Relaxed structures: WMoRu6

Biaxial strain was applied to WMoRu6 in the (0001) plane. Positive strain is tensile. The atoms and the rest of the lattice relaxed, so that the only stress is the imposed one.

WMoRu6 (P-6m2), -2% biaxial strain in the (0001) plane, relaxed in PBEsol (VASP):
{"group": "P-6m2", "cell": {"a": 5.332, "c": 4.372}, "sites": [["Mo", "1b", 0, 0, 0.5], ["Ru", "3j", 0.1669, 0.3337, 0], ["Ru", "3k", 0.0018, 0.5009, 0.5], ["W", "1e", "2/3", "1/3", 0]]}

WMoRu6 (P-6m2), -1% biaxial strain in the (0001) plane, relaxed in PBEsol (VASP):
{"group": "P-6m2", "cell": {"a": 5.386, "c": 4.343}, "sites": [["Mo", "1b", 0, 0, 0.5], ["Ru", "3j", 0.1667, 0.3334, 0], ["Ru", "3k", 0.0014, 0.5007, 0.5], ["W", "1e", "2/3", "1/3", 0]]}

WMoRu6 (P-6m2), +1% biaxial strain in the (0001) plane, relaxed in PBEsol (VASP):
{"group": "P-6m2", "cell": {"a": 5.495, "c": 4.29}, "sites": [["Mo", "1b", 0, 0, 0.5], ["Ru", "3j", 0.1664, 0.3327, 0], ["Ru", "3k", 0.0009, 0.5004, 0.5], ["W", "1e", "2/3", "1/3", 0]]}

WMoRu6 (P-6m2), +2% biaxial strain in the (0001) plane, relaxed in PBEsol (VASP):
{"group": "P-6m2", "cell": {"a": 5.55, "c": 4.262}, "sites": [["Mo", "1b", 0, 0, 0.5], ["Ru", "3j", 0.166, 0.3321, 0], ["Ru", "3k", 0.0004, 0.5002, 0.5], ["W", "1e", "2/3", "1/3", 0]]}

WMoRu6 (P-6m2), +2% biaxial strain in the (0001) plane, other dimensions held, relaxed in PBEsol (VASP):
{"group": "P-6m2", "cell": {"a": 5.55, "c": 4.316}, "sites": [["Mo", "1b", 0, 0, 0.5], ["Ru", "3j", 0.1662, 0.3324, 0], ["Ru", "3k", 0.0005, 0.5002, 0.5], ["W", "1e", "2/3", "1/3", 0]]}
